Relaxed structures: NbWCr2

One point defect at a time was put into NbWCr2: Cr vacancy; Nb vacancy; W vacancy. The perfect cell has 32 atoms. Its lattice was held, and the atoms relaxed.

NbWCr2 (P4/mmm), relaxed in r2SCAN:
{"group": "P4/mmm", "cell": {"a": 4.31, "c": 3.043}, "sites": [["Cr", "2e", 0, 0.5, 0.5], ["Nb", "1a", 0, 0, 0], ["W", "1c", 0.5, 0.5, 0]]}

NbWCr2 (P4/mmm), relaxed in PBEsol:
{"group": "P4/mmm", "cell": {"a": 4.282, "c": 3.024}, "sites": [["Cr", "2e", 0, 0.5, 0.5], ["Nb", "1a", 0, 0, 0], ["W", "1c", 0.5, 0.5, 0]]}

A neutral Cr vacancy in NbWCr2 (P4/mmm), 32-atom cell, relaxed in r2SCAN:
{"group": "Immm", "cell": {"a": 8.62, "b": 8.62, "c": 12.171}, "sites": [["Cr", "2a", 0, 0, 0], ["Cr", "2b", 0, 0.5, 0.5], ["Cr", "2d", 0, 0.5, 0], ["Cr", "4i", 0, 0, 0.2491], ["Cr", "4j", 0, 0.5, 0.2498], ["Cr", "8k", 0.25, 0.25, 0.25], ["Cr", "8n", 0.2499, 0.2482, 0], ["Nb", "8m", 0.2423, 0, 0.3778], ["Nb", "8m", 0.2494, 0.5, 0.3738], ["W", "8l", 0, 0.2488, 0.3769], ["W", "8l", 0, 0.2525, 0.1255]]}

A neutral Cr vacancy in NbWCr2 (P4/mmm), 32-atom cell, relaxed in PBEsol:
{"group": "Immm", "cell": {"a": 8.565, "b": 8.565, "c": 12.098}, "sites": [["Cr", "2a", 0, 0, 0], ["Cr", "2b", 0, 0.5, 0.5], ["Cr", "2d", 0, 0.5, 0], ["Cr", "4i", 0, 0, 0.2489], ["Cr", "4j", 0, 0.5, 0.2498], ["Cr", "8k", 0.25, 0.25, 0.25], ["Cr", "8n", 0.2497, 0.248, 0], ["Nb", "8m", 0.2423, 0, 0.3779], ["Nb", "8m", 0.2493, 0.5, 0.3738], ["W", "8l", 0, 0.2484, 0.3769], ["W", "8l", 0, 0.2523, 0.1255]]}

A neutral Nb vacancy in NbWCr2 (P4/mmm), 32-atom cell, relaxed in r2SCAN:
{"group": "I4/mmm", "cell": {"a": 8.62, "c": 12.171}, "sites": [["Cr", "16n", 0, 0.2474, 0.1226], ["Cr", "16n", 0, 0.2503, 0.374], ["Nb", "2b", 0, 0, 0.5], ["Nb", "4c", 0, 0.5, 0], ["Nb", "4d", 0, 0.5, 0.25], ["Nb", "4e", 0, 0, 0.2455], ["W", "8f", 0.25, 0.25, 0.25], ["W", "8h", 0.247, 0.247, 0]]}

A neutral Nb vacancy in NbWCr2 (P4/mmm), 32-atom cell, relaxed in PBEsol:
{"group": "I4/mmm", "cell": {"a": 8.565, "c": 12.098}, "sites": [["Cr", "16n", 0, 0.2485, 0.1232], ["Cr", "16n", 0, 0.2497, 0.3743], ["Nb", "2b", 0, 0, 0.5], ["Nb", "4c", 0, 0.5, 0], ["Nb", "4d", 0, 0.5, 0.25], ["Nb", "4e", 0, 0, 0.2452], ["W", "8f", 0.25, 0.25, 0.25], ["W", "8h", 0.2469, 0.2469, 0]]}

A neutral W vacancy in NbWCr2 (P4/mmm), 32-atom cell, relaxed in r2SCAN:
{"group": "I4/mmm", "cell": {"a": 8.62, "c": 12.171}, "sites": [["Cr", "16n", 0, 0.25, 0.376], ["Cr", "16n", 0, 0.2506, 0.1266], ["Nb", "8f", 0.25, 0.25, 0.25], ["Nb", "8h", 0.2466, 0.2466, 0], ["W", "2b", 0, 0, 0.5], ["W", "4c", 0, 0.5, 0], ["W", "4d", 0, 0.5, 0.25], ["W", "4e", 0, 0, 0.2485]]}

A neutral W vacancy in NbWCr2 (P4/mmm), 32-atom cell, relaxed in PBEsol:
{"group": "I4/mmm", "cell": {"a": 8.565, "c": 12.098}, "sites": [["Cr", "16n", 0, 0.2497, 0.3762], ["Cr", "16n", 0, 0.2513, 0.127], ["Nb", "8f", 0.25, 0.25, 0.25], ["Nb", "8h", 0.246, 0.246, 0], ["W", "2b", 0, 0, 0.5], ["W", "4c", 0, 0.5, 0], ["W", "4d", 0, 0.5, 0.25], ["W", "4e", 0, 0, 0.2482]]}
